Relaxed structures: NbSn4S6Se4

In NbSn4S6Se4, every Nb atom was replaced by V or Ta. Each began in the structure of NbSn4S6Se4, and the atoms and the lattice relaxed within its symmetry.

NbSn4S6Se4 (P3m1), relaxed in BEEF-vdW (VASP):
{"group": "P3m1", "cell": {"a": 3.725, "c": 32.603}, "sites": [["Nb", "1a", 0, 0, 0.2093], ["S", "1b", "1/3", "2/3", 0.251], ["S", "1b", "1/3", "2/3", 0.4432], ["S", "1b", "1/3", "2/3", 0.6395], ["S", "1b", "1/3", "2/3", 0.8448], ["S", "1c", "2/3", "1/3", 0.3526], ["S", "1c", "2/3", "1/3", 0.549], ["Se", "1b", "1/3", "2/3", 0.0543], ["Se", "1c", "2/3", "1/3", 0.1601], ["Se", "1c", "2/3", "1/3", 0.7487], ["Se", "1c", "2/3", "1/3", 0.9528], ["Sn", "1a", 0, 0, 0.0035], ["Sn", "1a", 0, 0, 0.3979], ["Sn", "1a", 0, 0, 0.5942], ["Sn", "1a", 0, 0, 0.7992]]}

NbSn4S6Se4 (P3m1), relaxed in r2SCAN+D3(BJ)-ATM+SOC (our DFT code):
{"group": "P3m1", "cell": {"a": 3.672, "c": 30.482}, "sites": [["Nb", "1a", 0, 0, 0.2094], ["S", "1b", "1/3", "2/3", 0.2544], ["S", "1b", "1/3", "2/3", 0.4458], ["S", "1b", "1/3", "2/3", 0.6423], ["S", "1b", "1/3", "2/3", 0.8471], ["S", "1c", "2/3", "1/3", 0.3501], ["S", "1c", "2/3", "1/3", 0.5466], ["Se", "1b", "1/3", "2/3", 0.0567], ["Se", "1c", "2/3", "1/3", 0.1573], ["Se", "1c", "2/3", "1/3", 0.7459], ["Se", "1c", "2/3", "1/3", 0.9501], ["Sn", "1a", 0, 0, 0.0033], ["Sn", "1a", 0, 0, 0.3979], ["Sn", "1a", 0, 0, 0.5943], ["Sn", "1a", 0, 0, 0.7989]]}

NbSn4S6Se4 (P3m1), relaxed in optB88-vdW (CP2K):
{"group": "P3m1", "cell": {"a": 3.756, "c": 29.866}, "sites": [["Nb", "1a", 0, 0, 0.2116], ["S", "1b", "1/3", "2/3", 0.2571], ["S", "1b", "1/3", "2/3", 0.4494], ["S", "1b", "1/3", "2/3", 0.6432], ["S", "1b", "1/3", "2/3", 0.8482], ["S", "1c", "2/3", "1/3", 0.3495], ["S", "1c", "2/3", "1/3", 0.5433], ["Se", "1b", "1/3", "2/3", 0.0578], ["Se", "1c", "2/3", "1/3", 0.158], ["Se", "1c", "2/3", "1/3", 0.7426], ["Se", "1c", "2/3", "1/3", 0.9467], ["Sn", "1a", 0, 0, 0.0021], ["Sn", "1a", 0, 0, 0.3995], ["Sn", "1a", 0, 0, 0.5931], ["Sn", "1a", 0, 0, 0.7978]]}

VSn4S6Se4 (P3m1), spin-polarized, relaxed in BEEF-vdW (VASP):
{"group": "P3m1", "cell": {"a": 3.726, "c": 32.316}, "sites": [["S", "1b", "1/3", "2/3", 0.2461], ["S", "1b", "1/3", "2/3", 0.4415], ["S", "1b", "1/3", "2/3", 0.6392], ["S", "1b", "1/3", "2/3", 0.8455], ["S", "1c", "2/3", "1/3", 0.3502], ["S", "1c", "2/3", "1/3", 0.5479], ["Se", "1b", "1/3", "2/3", 0.0567], ["Se", "1c", "2/3", "1/3", 0.1642], ["Se", "1c", "2/3", "1/3", 0.7487], ["Se", "1c", "2/3", "1/3", 0.9543], ["Sn", "1a", 0, 0, 0.0055], ["Sn", "1a", 0, 0, 0.3958], ["Sn", "1a", 0, 0, 0.5934], ["Sn", "1a", 0, 0, 0.7996], ["V", "1a", 0, 0, 0.2115]]}

VSn4S6Se4 (P3m1), spin-polarized, relaxed in HSE06+D3(BJ) (our DFT code):
{"group": "P3m1", "cell": {"a": 3.639, "c": 28.6}, "sites": [["S", "1b", "1/3", "2/3", 0.2484], ["S", "1b", "1/3", "2/3", 0.4444], ["S", "1b", "1/3", "2/3", 0.6441], ["S", "1b", "1/3", "2/3", 0.8522], ["S", "1c", "2/3", "1/3", 0.3434], ["S", "1c", "2/3", "1/3", 0.543], ["Se", "1b", "1/3", "2/3", 0.0649], ["Se", "1c", "2/3", "1/3", 0.1568], ["Se", "1c", "2/3", "1/3", 0.7452], ["Se", "1c", "2/3", "1/3", 0.952], ["Sn", "1a", 0, 0, 0.0083], ["Sn", "1a", 0, 0, 0.3937], ["Sn", "1a", 0, 0, 0.5934], ["Sn", "1a", 0, 0, 0.8013], ["V", "1a", 0, 0, 0.2089]]}

TaSn4S6Se4 (P3m1), relaxed in r2SCAN+D3(BJ) (our DFT code):
{"group": "P3m1", "cell": {"a": 3.664, "c": 30.305}, "sites": [["S", "1b", "1/3", "2/3", 0.2544], ["S", "1b", "1/3", "2/3", 0.4465], ["S", "1b", "1/3", "2/3", 0.6428], ["S", "1b", "1/3", "2/3", 0.8473], ["S", "1c", "2/3", "1/3", 0.3501], ["S", "1c", "2/3", "1/3", 0.5463], ["Se", "1b", "1/3", "2/3", 0.0565], ["Se", "1c", "2/3", "1/3", 0.1575], ["Se", "1c", "2/3", "1/3", 0.7454], ["Se", "1c", "2/3", "1/3", 0.9493], ["Sn", "1a", 0, 0, 0.0028], ["Sn", "1a", 0, 0, 0.3983], ["Sn", "1a", 0, 0, 0.5945], ["Sn", "1a", 0, 0, 0.7988], ["Ta", "1a", 0, 0, 0.2094]]}

TaSn4S6Se4 (P3m1), relaxed in rVV10 (our DFT code):
{"group": "P3m1", "cell": {"a": 3.743, "c": 29.914}, "sites": [["S", "1b", "1/3", "2/3", 0.2556], ["S", "1b", "1/3", "2/3", 0.449], ["S", "1b", "1/3", "2/3", 0.6442], ["S", "1b", "1/3", "2/3", 0.8487], ["S", "1c", "2/3", "1/3", 0.3494], ["S", "1c", "2/3", "1/3", 0.5445], ["Se", "1b", "1/3", "2/3", 0.0581], ["Se", "1c", "2/3", "1/3", 0.1567], ["Se", "1c", "2/3", "1/3", 0.743], ["Se", "1c", "2/3", "1/3", 0.9466], ["Sn", "1a", 0, 0, 0.0021], ["Sn", "1a", 0, 0, 0.3992], ["Sn", "1a", 0, 0, 0.5943], ["Sn", "1a", 0, 0, 0.7984], ["Ta", "1a", 0, 0, 0.2101]]}

TaSn4S6Se4 (P3m1), relaxed in BEEF-vdW (VASP):
{"group": "P3m1", "cell": {"a": 3.722, "c": 32.679}, "sites": [["S", "1b", "1/3", "2/3", 0.2505], ["S", "1b", "1/3", "2/3", 0.4435], ["S", "1b", "1/3", "2/3", 0.6396], ["S", "1b", "1/3", "2/3", 0.8446], ["S", "1c", "2/3", "1/3", 0.3531], ["S", "1c", "2/3", "1/3", 0.5492], ["Se", "1b", "1/3", "2/3", 0.0539], ["Se", "1c", "2/3", "1/3", 0.1603], ["Se", "1c", "2/3", "1/3", 0.7487], ["Se", "1c", "2/3", "1/3", 0.9526], ["Sn", "1a", 0, 0, 0.0032], ["Sn", "1a", 0, 0, 0.3983], ["Sn", "1a", 0, 0, 0.5944], ["Sn", "1a", 0, 0, 0.7991], ["Ta", "1a", 0, 0, 0.209]]}

TaSn4S6Se4 (P3m1), relaxed in r2SCAN+D3(BJ)-ATM+SOC (our DFT code):
{"group": "P3m1", "cell": {"a": 3.668, "c": 30.549}, "sites": [["S", "1b", "1/3", "2/3", 0.2539], ["S", "1b", "1/3", "2/3", 0.4461], ["S", "1b", "1/3", "2/3", 0.6424], ["S", "1b", "1/3", "2/3", 0.8469], ["S", "1c", "2/3", "1/3", 0.3505], ["S", "1c", "2/3", "1/3", 0.5468], ["Se", "1b", "1/3", "2/3", 0.0561], ["Se", "1c", "2/3", "1/3", 0.1579], ["Se", "1c", "2/3", "1/3", 0.7458], ["Se", "1c", "2/3", "1/3", 0.9497], ["Sn", "1a", 0, 0, 0.0028], ["Sn", "1a", 0, 0, 0.3983], ["Sn", "1a", 0, 0, 0.5945], ["Sn", "1a", 0, 0, 0.7988], ["Ta", "1a", 0, 0, 0.2094]]}

TaSn4S6Se4 (P3m1), relaxed in HSE06+D3(BJ) (our DFT code):
{"group": "P3m1", "cell": {"a": 3.619, "c": 29.171}, "sites": [["S", "1b", "1/3", "2/3", 0.256], ["S", "1b", "1/3", "2/3", 0.4478], ["S", "1b", "1/3", "2/3", 0.6445], ["S", "1b", "1/3", "2/3", 0.8494], ["S", "1c", "2/3", "1/3", 0.3482], ["S", "1c", "2/3", "1/3", 0.5449], ["Se", "1b", "1/3", "2/3", 0.0589], ["Se", "1c", "2/3", "1/3", 0.1547], ["Se", "1c", "2/3", "1/3", 0.744], ["Se", "1c", "2/3", "1/3", 0.9479], ["Sn", "1a", 0, 0, 0.0033], ["Sn", "1a", 0, 0, 0.3979], ["Sn", "1a", 0, 0, 0.5946], ["Sn", "1a", 0, 0, 0.7993], ["Ta", "1a", 0, 0, 0.2088]]}

TaSn4S6Se4 (P3m1), relaxed in optB88-vdW (CP2K):
{"group": "P3m1", "cell": {"a": 3.75, "c": 29.951}, "sites": [["S", "1b", "1/3", "2/3", 0.2563], ["S", "1b", "1/3", "2/3", 0.4496], ["S", "1b", "1/3", "2/3", 0.6432], ["S", "1b", "1/3", "2/3", 0.848], ["S", "1c", "2/3", "1/3", 0.3499], ["S", "1c", "2/3", "1/3", 0.5434], ["Se", "1b", "1/3", "2/3", 0.0574], ["Se", "1c", "2/3", "1/3", 0.1591], ["Se", "1c", "2/3", "1/3", 0.7425], ["Se", "1c", "2/3", "1/3", 0.9465], ["Sn", "1a", 0, 0, 0.0017], ["Sn", "1a", 0, 0, 0.3998], ["Sn", "1a", 0, 0, 0.5932], ["Sn", "1a", 0, 0, 0.7976], ["Ta", "1a", 0, 0, 0.2117]]}
